Relaxed structures: Hf2PdCu

In Hf2PdCu, one Hf atom in 16 was replaced by Sc, Zr or Mo. All runs used one cell of 32 atoms, in which the atoms and the lattice relaxed.

Sc substituting for Hf in Hf2PdCu (P4/mmm), 1 in 16, relaxed in r2SCAN:
{"group": "I4mm", "cell": {"a": 9.237, "c": 13.025}, "sites": [["Cu", "8d", 0, 0.2559, 0.2498], ["Cu", "8d", 0, 0.2575, 0.7496], ["Hf", "2a", 0, 0, 0.1297], ["Hf", "2a", 0, 0, 0.3683], ["Hf", "2a", 0, 0, 0.6316], ["Hf", "4b", 0, 0.5, 0.1266], ["Hf", "4b", 0, 0.5, 0.373], ["Hf", "8c", 0.2495, 0.2495, 0.8712], ["Hf", "8c", 0.2498, 0.2498, 0.6289], ["Pd", "8d", 0, 0.245, 0.4995], ["Pd", "8d", 0, 0.2483, 0.0009], ["Sc", "2a", 0, 0, 0.8714]]}

Sc substituting for Hf in Hf2PdCu (P4/mmm), 1 in 16, relaxed in PBEsol:
{"group": "I4mm", "cell": {"a": 9.213, "c": 12.823}, "sites": [["Cu", "8d", 0, 0.2536, 0.2498], ["Cu", "8d", 0, 0.2537, 0.75], ["Hf", "2a", 0, 0, 0.1294], ["Hf", "2a", 0, 0, 0.3696], ["Hf", "2a", 0, 0, 0.6298], ["Hf", "4b", 0, 0.5, 0.1272], ["Hf", "4b", 0, 0.5, 0.3725], ["Hf", "8c", 0.2498, 0.2498, 0.8714], ["Hf", "8c", 0.2498, 0.2498, 0.6286], ["Pd", "8d", 0, 0.247, 0.4995], ["Pd", "8d", 0, 0.2481, 0.0006], ["Sc", "2a", 0, 0, 0.8719]]}

Zr substituting for Hf in Hf2PdCu (P4/mmm), 1 in 16, relaxed in r2SCAN:
{"group": "I4mm", "cell": {"a": 9.252, "c": 13.006}, "sites": [["Cu", "8d", 0, 0.2534, 0.2502], ["Cu", "8d", 0, 0.2593, 0.7466], ["Hf", "2a", 0, 0, 0.1283], ["Hf", "2a", 0, 0, 0.3694], ["Hf", "2a", 0, 0, 0.6325], ["Hf", "4b", 0, 0.5, 0.1269], ["Hf", "4b", 0, 0.5, 0.3723], ["Hf", "8c", 0.2486, 0.2486, 0.8714], ["Hf", "8c", 0.2498, 0.2498, 0.1291], ["Pd", "8d", 0, 0.2451, 0.5], ["Pd", "8d", 0, 0.2538, 0.003], ["Zr", "2a", 0, 0, 0.8698]]}

Zr substituting for Hf in Hf2PdCu (P4/mmm), 1 in 16, relaxed in PBEsol:
{"group": "I4mm", "cell": {"a": 9.224, "c": 12.814}, "sites": [["Cu", "8d", 0, 0.2511, 0.2507], ["Cu", "8d", 0, 0.2563, 0.7471], ["Hf", "2a", 0, 0, 0.1273], ["Hf", "2a", 0, 0, 0.3705], ["Hf", "2a", 0, 0, 0.6315], ["Hf", "4b", 0, 0.5, 0.1275], ["Hf", "4b", 0, 0.5, 0.372], ["Hf", "8c", 0.2486, 0.2486, 0.8716], ["Hf", "8c", 0.2497, 0.2497, 0.1288], ["Pd", "8d", 0, 0.2468, 0.4999], ["Pd", "8d", 0, 0.2538, 0.0022], ["Zr", "2a", 0, 0, 0.8705]]}

Mo substituting for Hf in Hf2PdCu (P4/mmm), 1 in 16, relaxed in r2SCAN:
{"group": "I4mm", "cell": {"a": 9.232, "c": 12.941}, "sites": [["Cu", "8d", 0, 0.2274, 0.2515], ["Cu", "8d", 0, 0.2596, 0.742], ["Hf", "2a", 0, 0, 0.1061], ["Hf", "2a", 0, 0, 0.3783], ["Hf", "2a", 0, 0, 0.6477], ["Hf", "4b", 0, 0.5, 0.1337], ["Hf", "4b", 0, 0.5, 0.37], ["Hf", "8c", 0.2334, 0.2334, 0.8701], ["Hf", "8c", 0.2485, 0.2485, 0.1274], ["Mo", "2a", 0, 0, 0.8697], ["Pd", "8d", 0, 0.2484, 0.5004], ["Pd", "8d", 0, 0.2713, 0.0062]]}

Mo substituting for Hf in Hf2PdCu (P4/mmm), 1 in 16, relaxed in PBEsol:
{"group": "I4mm", "cell": {"a": 9.192, "c": 12.772}, "sites": [["Cu", "8d", 0, 0.2299, 0.2531], ["Cu", "8d", 0, 0.2573, 0.743], ["Hf", "2a", 0, 0, 0.108], ["Hf", "2a", 0, 0, 0.3786], ["Hf", "2a", 0, 0, 0.6452], ["Hf", "4b", 0, 0.5, 0.1329], ["Hf", "4b", 0, 0.5, 0.3695], ["Hf", "8c", 0.2358, 0.2358, 0.8706], ["Hf", "8c", 0.2484, 0.2484, 0.1276], ["Mo", "2a", 0, 0, 0.8697], ["Pd", "8d", 0, 0.2492, 0.4998], ["Pd", "8d", 0, 0.2677, 0.0043]]}
